Relaxed structures: ZrSiO4

One point defect at a time was put into ZrSiO4: O vacancy; Si-on-Zr antisite. The perfect cell has 36 atoms. Its lattice was held, and the atoms relaxed.

ZrSiO4 (I41/amd), relaxed in LDA (VASP):
{"group": "I4_1/amd", "origin": 2, "cell": {"a": 6.571, "c": 5.956}, "sites": [["O", "16h", 0, 0.0652, 0.1938], ["Si", "4b", 0, 0.25, 0.375], ["Zr", "4a", 0, 0.25, 0.875]]}

A neutral O vacancy in ZrSiO4 (I41/amd), 36-atom cell, relaxed in LDA (VASP):
35
Lattice="0 6.5708 0 6.5708 0 0 -3.2854 3.2854 -8.9335" pbc="T T T"
Zr -3.285 3.294 -8.933
O -1.208 3.3 -8.533
O 1.208 3.3 -8.533
O -1.209 6.528 -7.877
O 1.209 6.528 -7.877
Zr 3.285 6.582 -7.451
Si 0 3.286 -7.443
O 3.285 4.514 -7.029
O 3.285 8.661 -7.046
O 0 4.491 -6.356
O 0 8.642 -6.372
Si 3.285 3.296 -5.957
Zr 0 6.572 -5.994
O 2.071 6.627 -5.527
O 4.5 6.627 -5.527
O 2.073 3.288 -4.875
O 4.498 3.288 -4.875
Zr 0 3.283 -4.466
Si 3.285 6.632 -4.443
O 0 7.791 -4.057
O 0 5.354 -4.049
O 3.285 5.392 -3.385
O 3.285 1.239 -3.291
Zr 3.285 3.329 -2.984
Si 0 6.577 -2.981
O 1.22 3.276 -2.56
O 5.351 3.276 -2.56
O 1.217 6.585 -1.894
O 5.354 6.585 -1.894
Si 0 3.289 -1.485
Zr 3.285 6.522 -1.461
O 3.285 4.446 -1.08
O 0 2.072 -0.412
O 0 4.511 -0.416
Si 3.285 3.071 -0.101

A neutral Si-on-Zr antisite in ZrSiO4 (I41/amd), 36-atom cell, relaxed in LDA (VASP):
36
Lattice="0 6.5708 0 6.5708 0 0 -3.2854 3.2854 -8.9335" pbc="T T T"
Si 0 6.554 -8.928
O -1.399 3.327 -8.561
O 1.022 3.249 -8.518
O -1.206 6.515 -7.837
O 1.215 6.523 -7.847
Si -0.157 3.275 -7.439
O 3.214 4.219 -7.381
Zr 3.285 6.554 -7.436
O 3.271 8.363 -6.71
O -0.156 8.624 -6.359
O -0.106 4.484 -6.346
Si 3.223 3.223 -6.036
Zr -0.018 6.551 -5.944
O 2.037 6.374 -5.487
O 4.496 6.355 -5.546
O 2.013 3.381 -4.937
O 4.43 3.405 -4.914
Zr -0.056 3.319 -4.466
Si 3.296 6.521 -4.464
O -0.043 5.386 -3.952
O -0.039 7.81 -4.03
O 3.352 7.792 -3.444
O 3.35 5.387 -3.29
Zr 3.272 3.298 -3.001
Si 0.011 6.629 -2.918
O 1.211 3.351 -2.597
O 5.353 3.324 -2.531
O 1.241 6.712 -1.824
O 5.533 6.694 -1.628
Si 0.03 3.414 -1.476
Zr 3.367 6.567 -1.428
O 3.27 2.077 -1.105
O 3.246 4.492 -1.059
O 0.134 2.094 -0.463
O 0.048 4.567 -0.334
Si 0.311 0.401 -0.247
